Computed properties of GaAuS3 (Cc)

GaAuS3 was modelled from InAuS3 (Cc; itself made from Au2O3 by substitution) by replacing In by Ga.

Method
Structure relaxed by PBEsol in the program VASP. Also run on that structure: the hybrid HSE06@PBE (GPAW). Relaxed separately: the machine-learned potential PET-MAD-S 1.6.

Computing times, on virtual CPUs of a shared server
Method | k-points | One run
PBEsol (VASP) | 6×6×4 | not given
HSE06@PBE (GPAW) | 3×3×3 | 3.6 min on 2 CPUs
PET-MAD-S 1.6 | n/a | under 1 s on 1 CPU
One run is the wall time to compute the 10-atom cell from scratch, at fixed geometry with those k-points, plus any analysis of its bands, orbitals and charges, which differs between methods.

The HSE06@PBE k-mesh misses a band edge, which was reached by a step of 0.13 eV along the PBEsol bands. The formation energy's elemental references include the S8 molecule. In PBEsol, the conduction edge lies off the points of symmetry and was only roughly located, which at times puts the electron mass 10% or more off.

Structure
data_GaAuS3
_symmetry_space_group_name_H-M 'Cc'
_symmetry_Int_Tables_number 9
_cell_length_a 5.762
_cell_length_b 12.113
_cell_length_c 6.155
_cell_angle_alpha 90
_cell_angle_beta 104.55
_cell_angle_gamma 90
loop_
_atom_site_label
_atom_site_fract_x
_atom_site_fract_y
_atom_site_fract_z
S1 0.0596 0.6339 0.4929
S2 0.062 0.7138 0.0054
S3 0.0239 0.053 0.9806
Ga1 0.3789 0.2883 0.2761
Au1 0.2935 0.5858 0.245

Properties
Property | Method and value
Band gap (eV) | PBEsol gives 1.21, HSE06@PBE gives 2.07
Formation energy (eV/atom) | PBEsol gives −0.301, PET-MAD-S 1.6 gives −0.368
Volume per atom (Å³) | PBEsol gives 20.79, PET-MAD-S 1.6 gives 21.74
Bulk modulus (GPa) | PET-MAD-S 1.6 gives 31
Harmonic-mean electron mass (m_e) | PBEsol gives 0.668

In PBEsol the gap is indirect; the valence edge is mainly S p; the conduction edge is mainly S p and Au d.

Stability
At 0 K, PET-MAD-S 1.6 finds no imaginary vibration in a supercell of 80 atoms.